Relaxed structures: Ru5Rh7

One point defect at a time was put into Ru5Rh7: Ru vacancy (next to 6 Rh and 6 Ru); Rh vacancy (next to 10 Rh and 2 Ru); He interstitial. The perfect cell has 24 atoms. Its lattice was held, and the atoms relaxed.

Ru5Rh7 (P2/m), relaxed in r2SCAN:
{"group": "P2/m", "cell": {"a": 5.367, "b": 3.785, "c": 8.486, "beta": 108.44}, "sites": [["Rh", "1d", 0.5, 0, 0], ["Rh", "2m", 0.3297, 0, 0.6594], ["Rh", "2n", 0.1619, 0.5, 0.8329], ["Rh", "2n", 0.329, 0.5, 0.1669], ["Ru", "1a", 0, 0, 0], ["Ru", "1f", 0, 0.5, 0.5], ["Ru", "1h", 0.5, 0.5, 0.5], ["Ru", "2m", 0.1669, 0, 0.3339]]}

Ru5Rh7 (P2/m), relaxed in PBEsol:
{"group": "P2/m", "cell": {"a": 5.341, "b": 3.767, "c": 8.444, "beta": 108.44}, "sites": [["Rh", "1d", 0.5, 0, 0], ["Rh", "2m", 0.33, 0, 0.66], ["Rh", "2n", 0.1622, 0.5, 0.833], ["Rh", "2n", 0.3293, 0.5, 0.1669], ["Ru", "1a", 0, 0, 0], ["Ru", "1f", 0, 0.5, 0.5], ["Ru", "1h", 0.5, 0.5, 0.5], ["Ru", "2m", 0.1669, 0, 0.3337]]}

Ru5Rh7 (P2/m), relaxed in r2SCAN+rVV10:
{"group": "P2/m", "cell": {"a": 5.351, "b": 3.774, "c": 8.46, "beta": 108.44}, "sites": [["Rh", "1d", 0.5, 0, 0], ["Rh", "2m", 0.3298, 0, 0.6597], ["Rh", "2n", 0.1621, 0.5, 0.833], ["Rh", "2n", 0.3292, 0.5, 0.1669], ["Ru", "1a", 0, 0, 0], ["Ru", "1f", 0, 0.5, 0.5], ["Ru", "1h", 0.5, 0.5, 0.5], ["Ru", "2m", 0.1669, 0, 0.3338]]}

A neutral Ru vacancy (next to 6 Rh and 6 Ru) in Ru5Rh7 (P2/m), 24-atom cell, relaxed in r2SCAN:
{"group": "C2/m", "cell": {"a": 10.734, "b": 7.571, "c": 8.486, "beta": 108.44}, "sites": [["Rh", "4g", 0, 0.2482, 0], ["Rh", "4i", 0.0851, 0.5, 0.8328], ["Rh", "4i", 0.0852, 0, 0.8296], ["Rh", "4i", 0.1682, 0.5, 0.1692], ["Rh", "4i", 0.1724, 0, 0.172], ["Rh", "8j", 0.0832, 0.2457, 0.3429], ["Ru", "2d", 0, 0.5, 0.5], ["Ru", "4e", 0.25, 0.25, 0], ["Ru", "4i", 0.2468, 0, 0.5023], ["Ru", "8j", 0.1666, 0.2467, 0.6646]]}

A neutral Ru vacancy (next to 6 Rh and 6 Ru) in Ru5Rh7 (P2/m), 24-atom cell, relaxed in PBEsol:
{"group": "C2/m", "cell": {"a": 10.683, "b": 7.534, "c": 8.444, "beta": 108.44}, "sites": [["Rh", "4g", 0, 0.2485, 0], ["Rh", "4i", 0.085, 0, 0.8299], ["Rh", "4i", 0.085, 0.5, 0.8328], ["Rh", "4i", 0.1682, 0.5, 0.1695], ["Rh", "4i", 0.1718, 0, 0.1713], ["Rh", "8j", 0.0833, 0.2462, 0.342], ["Ru", "2d", 0, 0.5, 0.5], ["Ru", "4e", 0.25, 0.25, 0], ["Ru", "4i", 0.2473, 0, 0.5018], ["Ru", "8j", 0.1665, 0.2471, 0.6647]]}

A neutral Ru vacancy (next to 6 Rh and 6 Ru) in Ru5Rh7 (P2/m), 24-atom cell, relaxed in r2SCAN+rVV10:
{"group": "C2/m", "cell": {"a": 10.702, "b": 7.547, "c": 8.46, "beta": 108.44}, "sites": [["Rh", "4g", 0, 0.2481, 0], ["Rh", "4i", 0.085, 0.5, 0.8328], ["Rh", "4i", 0.085, 0, 0.8295], ["Rh", "4i", 0.168, 0.5, 0.1691], ["Rh", "4i", 0.1723, 0, 0.1719], ["Rh", "8j", 0.0831, 0.2455, 0.3428], ["Ru", "2d", 0, 0.5, 0.5], ["Ru", "4e", 0.25, 0.25, 0], ["Ru", "4i", 0.2466, 0, 0.5023], ["Ru", "8j", 0.1664, 0.2464, 0.6644]]}

A neutral Rh vacancy (next to 10 Rh and 2 Ru) in Ru5Rh7 (P2/m), 24-atom cell, relaxed in r2SCAN:
{"group": "C2/m", "cell": {"a": 10.734, "b": 7.571, "c": 8.486, "beta": 108.44}, "sites": [["Rh", "2b", 0, 0.5, 0], ["Rh", "4i", 0.085, 0.5, 0.3404], ["Rh", "4i", 0.0854, 0, 0.3406], ["Rh", "8j", 0.0853, 0.2477, 0.8343], ["Rh", "8j", 0.1677, 0.2471, 0.1655], ["Ru", "4f", 0.25, 0.25, 0.5], ["Ru", "4h", 0, 0.2481, 0.5], ["Ru", "4i", 0.1671, 0, 0.6673], ["Ru", "4i", 0.1673, 0.5, 0.6697], ["Ru", "4i", 0.2495, 0, 0.9997]]}

A neutral Rh vacancy (next to 10 Rh and 2 Ru) in Ru5Rh7 (P2/m), 24-atom cell, relaxed in PBEsol:
{"group": "C2/m", "cell": {"a": 10.683, "b": 7.534, "c": 8.444, "beta": 108.44}, "sites": [["Rh", "2b", 0, 0.5, 0], ["Rh", "4i", 0.0849, 0.5, 0.3398], ["Rh", "4i", 0.0851, 0, 0.3399], ["Rh", "8j", 0.0851, 0.2478, 0.8342], ["Rh", "8j", 0.1676, 0.2473, 0.1655], ["Ru", "4f", 0.25, 0.25, 0.5], ["Ru", "4h", 0, 0.2484, 0.5], ["Ru", "4i", 0.1672, 0.5, 0.6697], ["Ru", "4i", 0.1672, 0, 0.6674], ["Ru", "4i", 0.2493, 0, 0.9998]]}

A neutral Rh vacancy (next to 10 Rh and 2 Ru) in Ru5Rh7 (P2/m), 24-atom cell, relaxed in r2SCAN+rVV10:
{"group": "C2/m", "cell": {"a": 10.702, "b": 7.547, "c": 8.46, "beta": 108.44}, "sites": [["Rh", "2b", 0, 0.5, 0], ["Rh", "4i", 0.085, 0.5, 0.3401], ["Rh", "4i", 0.0852, 0, 0.3399], ["Rh", "8j", 0.0851, 0.2474, 0.8345], ["Rh", "8j", 0.1674, 0.2468, 0.1653], ["Ru", "4f", 0.25, 0.25, 0.5], ["Ru", "4h", 0, 0.2482, 0.5], ["Ru", "4i", 0.167, 0.5, 0.6696], ["Ru", "4i", 0.1673, 0, 0.6674], ["Ru", "4i", 0.2489, 0, 0.9997]]}

A neutral He interstitial in Ru5Rh7 (P2/m), 24-atom cell, relaxed in r2SCAN:
25
Lattice="5.367 0 3.7854 -5.367 0 3.7854 2.6835 -8.0503 0" pbc="T T T"
Ru 0 -0.003 0.002
Rh 3.835 -6.76 1.893
Rh 1.334 -6.703 1.893
Ru 1.366 -3.99 1.893
Ru 3.999 -3.944 1.893
Rh -1.314 -1.322 1.893
Rh 1.328 -1.335 1.893
Rh 0 -5.247 3.691
Rh 0 -8.039 3.792
Rh 5.367 -8.039 3.779
Ru -2.683 -5.32 3.785
Ru 2.684 -5.32 3.786
Rh -2.683 -2.718 3.781
Ru 0 -2.654 3.79
Rh 2.684 -2.718 3.79
Ru 5.367 -2.654 3.781
Ru 0 -0.003 3.784
Rh 5.367 -5.247 3.88
Rh 1.532 -6.757 5.678
Rh 4.036 -6.699 5.678
He -0.002 -5.926 5.678
Ru 4.001 -3.985 5.678
Ru 1.369 -3.939 5.678
Rh -1.331 -1.335 5.678
Rh 1.311 -1.323 5.678

A neutral He interstitial in Ru5Rh7 (P2/m), 24-atom cell, relaxed in PBEsol:
25
Lattice="5.3413 0 3.7672 -5.3413 0 3.7672 2.6706 -8.01 0" pbc="T T T"
Ru 0 -0.001 0.001
Rh 1.33 -6.667 1.884
Rh 3.83 -6.724 1.884
Ru 1.358 -3.972 1.884
Ru 3.981 -3.93 1.884
Rh -1.31 -1.315 1.884
Rh 1.322 -1.329 1.884
Rh 0 -5.229 3.677
Rh 0 -7.999 3.772
Rh 5.341 -7.999 3.762
Ru -2.67 -5.295 3.767
Ru 2.671 -5.295 3.768
Rh -2.67 -2.7 3.763
Rh 2.671 -2.7 3.771
Ru 0 -2.64 3.77
Ru 5.341 -2.64 3.764
Ru 0 -0.001 3.766
Rh 5.342 -5.229 3.857
Rh 1.512 -6.721 5.651
Rh 4.014 -6.663 5.651
He -0.002 -5.885 5.651
Ru 3.984 -3.966 5.651
Ru 1.361 -3.924 5.651
Rh -1.325 -1.329 5.651
Rh 1.308 -1.316 5.651

A neutral He interstitial in Ru5Rh7 (P2/m), 24-atom cell, relaxed in r2SCAN+rVV10:
25
Lattice="5.3511 0 3.7737 -5.3511 0 3.7737 2.6755 -8.0255 0" pbc="T T T"
Ru 0 -0.002 0.002
Rh 1.331 -6.682 1.887
Rh 3.829 -6.739 1.887
Ru 1.361 -3.979 1.887
Ru 3.987 -3.934 1.887
Rh -1.311 -1.318 1.887
Rh 1.325 -1.331 1.887
Rh 0 -5.235 3.682
Rh 0 -8.014 3.781
Rh 5.351 -8.014 3.767
Ru -2.675 -5.305 3.773
Ru 2.676 -5.305 3.774
Rh -2.675 -2.708 3.769
Rh 2.676 -2.708 3.778
Ru 0 -2.646 3.777
Ru 5.351 -2.646 3.77
Ru 0 -0.002 3.772
Rh 5.352 -5.235 3.866
Rh 1.522 -6.735 5.661
Rh 4.023 -6.679 5.661
He -0.002 -5.897 5.661
Ru 3.991 -3.973 5.661
Ru 1.365 -3.928 5.661
Rh -1.328 -1.331 5.661
Rh 1.309 -1.319 5.661
